Relaxed structures: SrS2

Superlattices of SrS2 and SrSe2 were built with (110) interfaces. Each has n planes of S and then n of Se, and n was varied. Each stands free: its atoms and lattice relaxed, so the two kinds of layer share one in-plane lattice. The two pure crystals are given unstrained, in the same structure.

SrS2 (I4/mmm), relaxed in PBEsol (GPAW):
{"group": "I4/mmm", "cell": {"a": 3.999, "c": 9.45}, "sites": [["S", "4e", 0, 0, 0.3865], ["Sr", "2a", 0, 0, 0]]}

SrSeS (Cmmm), 1 + 1 superlattice, unstable to distortion according to a learned potential, relaxed in PBEsol (GPAW):
{"group": "Cmmm", "cell": {"a": 5.739, "b": 9.86, "c": 5.743}, "sites": [["S", "4j", 0, 0.1087, 0.5], ["Se", "4i", 0, 0.3762, 0], ["Sr", "2a", 0, 0, 0], ["Sr", "2c", 0, 0.5, 0.5]]}

SrSeS (Cmme), 2 + 2 superlattice, unstable to distortion according to a learned potential, relaxed in PBEsol (GPAW):
{"group": "Cmme", "cell": {"a": 5.742, "b": 9.871, "c": 11.484}, "sites": [["S", "8m", 0, 0.1413, 0.6237], ["Se", "8m", 0, 0.1266, 0.1255], ["Sr", "4g", 0, 0.25, 0.3792], ["Sr", "4g", 0, 0.25, 0.87]]}

SrSe2 (I4/mmm), unstable to distortion according to a learned potential, relaxed in PBEsol (GPAW):
{"group": "I4/mmm", "cell": {"a": 4.123, "c": 10.071}, "sites": [["Se", "4e", 0, 0, 0.3791], ["Sr", "2a", 0, 0, 0]]}
